Relaxed structures: Ta2WCu

The outermost plane of Cu on both faces of a (110) film of Ta2WCu was replaced by Rh, Ag or Pt. The film has 16 atoms in its cell. They relaxed, at the in-plane lattice that an earlier step gave it.

A (110) film of Ta2WCu, about 9 Å thick, relaxed in PBEsol:
16
Lattice="5.97 0 0 0 4.5804 0 0 0 19.8708" pbc="T T F"
Cu 2.985 0 6.517
W 0 0 6.552
Ta 1.446 2.29 6.575
Ta 4.524 2.29 6.575
Ta 1.511 0 8.742
Ta 4.459 0 8.742
W 0 2.29 8.807
Cu 2.985 2.29 8.861
Cu 2.985 0 11.01
W 0 0 11.064
Ta 1.511 2.29 11.129
Ta 4.459 2.29 11.129
Ta 1.446 0 13.296
Ta 4.524 0 13.296
W 0 2.29 13.319
Cu 2.985 2.29 13.354

A (110) film of Ta2WCu, about 9 Å thick, with Rh for the outermost Cu, relaxed in PBEsol:
16
Lattice="5.97 0 0 0 4.5804 0 0 0 19.8378" pbc="T T F"
W 0 0 6.547
Ta 1.454 2.29 6.522
Ta 4.516 2.29 6.522
Rh 2.985 0 6.613
Ta 1.506 0 8.735
Ta 4.464 0 8.735
W 0 2.29 8.768
Cu 2.985 2.29 8.861
Cu 2.985 0 10.977
W 0 0 11.07
Ta 1.506 2.29 11.103
Ta 4.464 2.29 11.103
Rh 2.985 2.29 13.225
Ta 1.454 0 13.316
Ta 4.516 0 13.316
W 0 2.29 13.291

A (110) film of Ta2WCu, about 9 Å thick, with Ag for the outermost Cu, relaxed in PBEsol:
16
Lattice="5.97 0 0 0 4.5804 0 0 0 19.8378" pbc="T T F"
Ag 2.985 0 6.141
W 0 0 6.524
Ta 1.422 2.29 6.577
Ta 4.548 2.29 6.577
Ta 1.511 0 8.71
Ta 4.459 0 8.71
W 0 2.29 8.805
Cu 2.985 2.29 8.859
W 0 0 11.033
Cu 2.985 0 10.978
Ta 1.511 2.29 11.128
Ta 4.459 2.29 11.128
Ta 1.422 0 13.261
Ta 4.548 0 13.261
W 0 2.29 13.313
Ag 2.985 2.29 13.697

A (110) film of Ta2WCu, about 9 Å thick, with Pt for the outermost Cu, relaxed in PBEsol:
16
Lattice="5.97 0 0 0 4.5804 0 0 0 19.8378" pbc="T T F"
W 0 0 6.528
Pt 2.985 0 6.527
Ta 1.442 2.29 6.501
Ta 4.528 2.29 6.501
Ta 1.497 0 8.738
Ta 4.473 0 8.738
W 0 2.29 8.764
Cu 2.985 2.29 8.862
Cu 2.985 0 10.976
W 0 0 11.073
Ta 1.497 2.29 11.1
Ta 4.473 2.29 11.1
Ta 1.442 0 13.337
Ta 4.528 0 13.337
W 0 2.29 13.31
Pt 2.985 2.29 13.311
